Relaxed structures: Hf3NbCo8

One point defect at a time was put into Hf3NbCo8: Hf vacancy (next to 12 Co, 1 Hf and 3 Nb); Co-on-Hf antisite (next to 12 Co, 3 Hf and 1 Nb). The perfect cell has 36 atoms. Its lattice was held, and the atoms relaxed.

Hf3NbCo8 (R3m), spin-polarized, relaxed in r2SCAN:
{"group": "R3m", "cell": {"a": 4.853, "c": 23.752}, "sites": [["Co", "3a", 0, 0, 0.3139], ["Co", "3a", 0, 0, 0.8143], ["Co", "9b", 0.1667, 0.3333, 0.8977], ["Co", "9b", 0.1667, 0.3334, 0.3975], ["Hf", "3a", 0, 0, 0.1262], ["Hf", "3a", 0, 0, 0.5044], ["Hf", "3a", 0, 0, 0.9995], ["Nb", "3a", 0, 0, 0.6291]]}

Hf3NbCo8 (R3m), spin-polarized, relaxed in PBEsol:
{"group": "R3m", "cell": {"a": 4.767, "c": 23.367}, "sites": [["Co", "3a", 0, 0, 0.3145], ["Co", "3a", 0, 0, 0.8144], ["Co", "9b", 0.0001, 0.5001, 0.0635], ["Co", "9b", 0.0015, 0.5007, 0.5651], ["Hf", "3a", 0, 0, 0.0004], ["Hf", "3a", 0, 0, 0.1266], ["Hf", "3a", 0, 0, 0.5035], ["Nb", "3a", 0, 0, 0.6272]]}

A neutral Hf vacancy (next to 12 Co, 1 Hf and 3 Nb) in Hf3NbCo8 (R3m), 36-atom cell, spin-polarized, relaxed in r2SCAN:
35
Lattice="-7.2799 -4.2031 0 7.2799 -4.2031 0 2.4266 1.401 7.9174" pbc="T T T"
Hf -2.434 -4.192 0.053
Hf 2.432 -4.215 0.053
Co -4.824 -2.785 0.458
Co 0.002 -2.847 0.452
Co 4.816 -2.777 0.452
Nb -0.012 -5.982 0.79
Nb -2.075 -1.198 0.782
Nb 2.094 -1.223 0.79
Co -2.433 -5.596 2.426
Co 2.435 -5.593 2.448
Co -6.063 -3.5 2.433
Co -3.626 -3.5 2.448
Co -1.204 -3.539 2.425
Co 1.217 -3.512 2.426
Co 3.612 -3.476 2.425
Co 6.058 -3.509 2.416
Co -0.01 -1.405 2.416
Hf 0.067 -5.637 3.83
Hf -2.504 -1.446 3.807
Hf 2.431 -1.327 3.83
Co -2.413 -4.212 4.419
Co 2.426 -4.187 4.419
Co -0.01 -0.006 4.417
Hf -0.004 -2.797 4.901
Hf 4.856 -2.808 4.901
Hf -4.846 -2.798 5.356
Co -1.22 -4.9 6.391
Co 1.187 -4.867 6.398
Co 3.665 -4.869 6.395
Co -2.384 -2.798 6.395
Co 2.426 -2.809 6.391
Co 7.243 -2.792 6.398
Co -1.209 -0.698 6.387
Co 1.203 -0.737 6.398
Co 3.658 -0.741 6.398

A neutral Hf vacancy (next to 12 Co, 1 Hf and 3 Nb) in Hf3NbCo8 (R3m), 36-atom cell, spin-polarized, relaxed in PBEsol:
35
Lattice="-7.1506 -4.1284 0 7.1506 -4.1284 0 2.3835 1.3761 7.7891" pbc="T T T"
Hf -2.388 -4.126 0.075
Hf 2.383 -4.134 0.075
Co -0.002 -2.792 0.438
Co -4.743 -2.738 0.437
Co 4.732 -2.734 0.438
Nb -0.002 -5.864 0.776
Nb -2.074 -1.197 0.773
Nb 2.071 -1.198 0.776
Co -2.383 -5.508 2.384
Co 2.393 -5.517 2.39
Co -1.175 -3.452 2.388
Co 5.977 -3.454 2.379
Co -5.959 -3.441 2.407
Co -3.582 -3.426 2.39
Co 1.189 -3.438 2.384
Co 3.573 -3.42 2.388
Co -0.003 -1.354 2.379
Hf 0.046 -5.51 3.75
Hf -2.448 -1.413 3.743
Hf 2.402 -1.333 3.75
Co -2.386 -4.129 4.341
Co 2.382 -4.13 4.341
Co -0.001 -0.001 4.339
Hf 4.776 -2.76 4.847
Hf -0.002 -2.74 4.847
Hf -4.775 -2.757 5.2
Co -1.2 -4.81 6.295
Co 1.148 -4.784 6.304
Co 3.616 -4.79 6.3
Co 2.385 -2.763 6.295
Co -2.34 -2.73 6.3
Co 7.104 -2.727 6.301
Co -1.186 -0.685 6.295
Co 1.19 -0.741 6.301
Co 3.581 -0.742 6.304

A neutral Co-on-Hf antisite (next to 12 Co, 3 Hf and 1 Nb) in Hf3NbCo8 (R3m), 36-atom cell, spin-polarized, relaxed in r2SCAN:
36
Lattice="-7.2799 -4.2031 0 7.2799 -4.2031 0 2.4266 1.401 7.9174" pbc="T T T"
Co -4.863 -2.808 0.448
Co 0.015 -2.813 0.445
Co 4.851 -2.783 0.445
Nb 0.016 -5.618 0.953
Nb 2.423 -1.38 0.953
Nb -2.419 -1.397 1.224
Co -2.428 -5.601 2.42
Co 2.434 -5.597 2.415
Co -6.064 -3.501 2.417
Co -3.63 -3.5 2.415
Co -1.215 -3.502 2.41
Co 1.215 -3.505 2.42
Co 3.639 -3.504 2.41
Co 6.069 -3.504 2.405
Co 0 -1.398 2.405
Co -2.434 -1.405 3.845
Hf -0.002 -5.608 3.931
Hf 2.422 -1.401 3.931
Co -2.428 -4.239 4.418
Co 2.395 -4.186 4.418
Co 0.03 0.018 4.411
Hf 4.85 -3.044 4.827
Hf -4.643 -2.681 4.831
Hf -0.211 -2.684 4.827
Co -1.215 -4.913 6.4
Co 1.192 -4.88 6.4
Co 3.617 -4.902 6.415
Co -2.436 -2.823 6.415
Co 2.417 -2.799 6.4
Co 7.294 -2.797 6.401
Co -1.204 -0.695 6.409
Co 1.225 -0.691 6.401
Co 3.65 -0.731 6.4
Hf 0.014 -2.762 7.873
Hf 4.895 -2.809 7.873
Hf 2.367 1.366 7.859

A neutral Co-on-Hf antisite (next to 12 Co, 3 Hf and 1 Nb) in Hf3NbCo8 (R3m), 36-atom cell, spin-polarized, relaxed in PBEsol:
36
Lattice="-7.1506 -4.1284 0 7.1506 -4.1284 0 2.3835 1.3761 7.7891" pbc="T T T"
Co 0.013 -2.758 0.431
Co 4.768 -2.738 0.431
Co -4.774 -2.756 0.455
Nb 0.018 -5.513 0.958
Nb 2.385 -1.356 0.958
Nb -2.39 -1.38 1.212
Co -2.386 -5.508 2.37
Co 2.383 -5.484 2.377
Co -3.558 -3.451 2.377
Co 3.559 -3.451 2.369
Co -5.959 -3.44 2.373
Co -1.209 -3.45 2.369
Co 1.187 -3.441 2.37
Co 5.974 -3.449 2.366
Co -0.001 -1.359 2.366
Co -2.379 -1.373 3.747
Hf -0.001 -5.51 3.879
Hf 2.378 -1.374 3.879
Co -2.381 -4.161 4.334
Co 2.356 -4.11 4.334
Co 0.018 0.01 4.329
Hf 4.761 -2.986 4.736
Hf -4.559 -2.632 4.739
Hf -0.206 -2.641 4.736
Co -1.196 -4.821 6.297
Co 1.182 -4.799 6.295
Co 3.57 -4.819 6.336
Co -2.388 -2.756 6.336
Co 2.377 -2.754 6.297
Co 7.161 -2.759 6.29
Co -1.189 -0.686 6.321
Co 1.191 -0.675 6.29
Co 3.585 -0.705 6.295
Hf 4.806 -2.755 7.748
Hf 0.017 -2.717 7.748
Hf 2.337 1.349 7.744
